Relaxed structures: Mg2Pb2S3Se

One point defect at a time was put into Mg2Pb2S3Se: Se-on-S antisite (site 3 of 3); Cu interstitial. The perfect cell has 32 atoms. Its lattice was held, and the atoms relaxed.

Mg2Pb2S3Se (Pm), relaxed in r2SCAN:
{"group": "Pm", "cell": {"a": 6.875, "b": 3.969, "c": 7.061, "beta": 108.95}, "sites": [["Mg", "1a", 0.4859, 0, 0.4928], ["Mg", "1b", 0.0094, 0.5, 0.4973], ["Pb", "1a", 0.003, 0, 0.0049], ["Pb", "1b", 0.4992, 0.5, 0.0023], ["S", "1a", 0.2372, 0, 0.7118], ["S", "1a", 0.7622, 0, 0.284], ["S", "1b", 0.2637, 0.5, 0.2915], ["Se", "1b", 0.7393, 0.5, 0.7154]]}

Mg2Pb2S3Se (Pm), relaxed in PBEsol:
{"group": "Pm", "cell": {"a": 6.83, "b": 3.945, "c": 6.983, "beta": 109.03}, "sites": [["Mg", "1a", 0.4866, 0, 0.4921], ["Mg", "1b", 0.0087, 0.5, 0.4969], ["Pb", "1a", 0.0033, 0, 0.0053], ["Pb", "1b", 0.499, 0.5, 0.0023], ["S", "1a", 0.2377, 0, 0.7135], ["S", "1a", 0.762, 0, 0.2845], ["S", "1b", 0.2632, 0.5, 0.2901], ["Se", "1b", 0.7393, 0.5, 0.7153]]}

A neutral Se-on-S antisite (site 3 of 3) in Mg2Pb2S3Se (Pm), 32-atom cell, relaxed in r2SCAN:
32
Lattice="4.7687 0 6.5466 -2.2924 7.9381 6.4816 -2.2924 -7.9381 6.4816" pbc="T T T"
S 0.285 -0.013 4.961
Mg 1.284 -1.982 6.456
Mg 1.233 1.985 6.505
S 2.209 -3.958 8.052
S 2.224 -0.002 8.086
S 2.224 3.971 8.086
Se -0.887 -5.954 8.19
Se -0.875 -1.945 8.196
Se -0.864 1.985 8.184
Se -0.875 5.914 8.196
Pb -3.42 1.985 9.721
Mg 0.09 -3.895 9.801
Pb 3.594 -1.99 9.796
Mg 0.12 0.009 9.849
Pb 3.61 1.985 9.791
Mg 0.12 3.961 9.849
Mg 0.09 7.864 9.801
Se 1.047 -5.954 11.3
S 1.023 -1.966 11.302
S 1.019 1.985 11.304
S 1.023 5.935 11.302
S -2.007 -3.956 11.443
S -2.013 0.012 11.445
S -2.013 3.957 11.445
Mg -1.008 -1.987 12.938
Mg -1.017 1.985 12.94
Pb 2.473 -3.948 13.03
Pb 2.436 0.006 12.996
Pb 2.436 3.963 12.996
Pb 2.473 7.917 13.03
S -0.083 -0.011 14.534
Pb 1.301 -1.979 16.277

A neutral Se-on-S antisite (site 3 of 3) in Mg2Pb2S3Se (Pm), 32-atom cell, relaxed in PBEsol:
32
Lattice="4.7057 0 6.4933 -2.277 7.8891 6.4397 -2.277 -7.8891 6.4397" pbc="T T T"
S 0.263 -0.011 4.921
Mg 1.261 -1.969 6.411
Mg 1.209 1.972 6.462
S 2.172 -3.937 7.996
S 2.183 -0.004 8.025
S 2.183 3.948 8.025
Se -0.886 -5.917 8.136
Se -0.878 -1.928 8.137
Se -0.871 1.972 8.132
Se -0.878 5.873 8.137
Mg 0.078 -3.872 9.726
Pb 3.541 -1.979 9.724
Pb -3.402 1.972 9.655
Pb 3.554 1.972 9.717
Mg 0.078 7.817 9.726
Mg 0.109 0.008 9.779
Mg 0.109 3.937 9.779
Se 1.018 -5.917 11.221
S 1.005 -1.958 11.225
S 0.998 1.972 11.224
S 1.005 5.903 11.225
S -2.014 -3.934 11.361
S -2.016 0.008 11.366
S -2.016 3.937 11.366
Pb 2.422 -3.922 12.935
Mg -1.016 -1.976 12.851
Pb 2.389 0.007 12.898
Mg -1.025 1.972 12.854
Pb 2.389 3.937 12.898
Pb 2.422 7.867 12.935
S -0.105 -0.008 14.435
Pb 1.264 -1.965 16.163

A neutral Cu interstitial in Mg2Pb2S3Se (Pm), 32-atom cell, relaxed in r2SCAN:
33
Lattice="4.7687 0 6.5466 -2.2924 7.9381 6.4816 -2.2924 -7.9381 6.4816" pbc="T T T"
Mg 2.189 0.142 3.435
S 0.195 0.003 4.978
Mg 1.216 -1.985 6.392
Pb 4.673 0.009 6.464
Mg 1.196 1.967 6.474
S 2.149 -3.995 8.023
S 2.149 0.026 8.023
S 2.142 3.973 8.05
Se -1.01 5.954 8.125
Se -0.961 -5.955 8.176
Se -0.874 -1.985 8.155
Se -0.961 1.986 8.176
Mg 0.098 -3.987 9.781
Pb 3.537 -1.985 9.771
Mg 0.098 0.018 9.781
Pb 3.488 1.985 9.774
Pb -3.194 -1.985 9.866
Mg -0.103 3.827 9.916
S 0.99 -1.985 11.233
S 0.929 5.954 11.212
S 0.919 -5.917 11.29
S 0.919 1.948 11.29
S -1.996 -3.978 11.435
S -1.996 0.009 11.435
S -2.098 3.966 11.46
Mg -1.045 -1.985 12.726
Pb 2.381 3.96 12.946
Pb 2.352 -3.959 12.999
Pb 2.352 -0.01 12.999
Mg -1.097 2.002 12.955
S -0.15 -0.004 14.531
Cu -1.022 -1.985 15.38
Pb 1.196 1.984 16.256

A neutral Cu interstitial in Mg2Pb2S3Se (Pm), 32-atom cell, relaxed in PBEsol:
33
Lattice="4.7057 0 6.4933 -2.277 7.8891 6.4397 -2.277 -7.8891 6.4397" pbc="T T T"
Mg 2.167 0.139 3.396
S 0.172 -0.001 4.938
Mg 1.208 -1.972 6.351
Pb 4.612 0.023 6.403
Mg 1.176 1.948 6.429
S 2.117 -3.964 7.965
S 2.117 0.019 7.965
S 2.102 3.948 8.001
Se -0.966 -5.912 8.115
Se -0.867 -1.972 8.094
Se -0.966 1.967 8.115
Se -1.028 5.917 8.059
Mg 0.085 -3.961 9.71
Pb 3.477 -1.972 9.7
Mg 0.085 0.017 9.71
Pb 3.444 1.971 9.706
Pb -3.182 -1.972 9.792
Mg -0.11 3.806 9.836
S 0.926 5.917 11.14
S 0.903 -5.878 11.217
S 0.958 -1.972 11.154
S 0.903 1.933 11.217
S -2.003 -3.974 11.359
S -2.003 0.029 11.359
S -2.105 3.945 11.378
Mg -1.072 -1.972 12.644
Pb 2.335 3.922 12.843
Pb 2.301 -3.923 12.905
Pb 2.301 -0.022 12.905
Mg -1.101 1.996 12.869
S -0.175 -0.004 14.441
Cu -1.04 -1.972 15.277
Pb 1.167 1.974 16.145
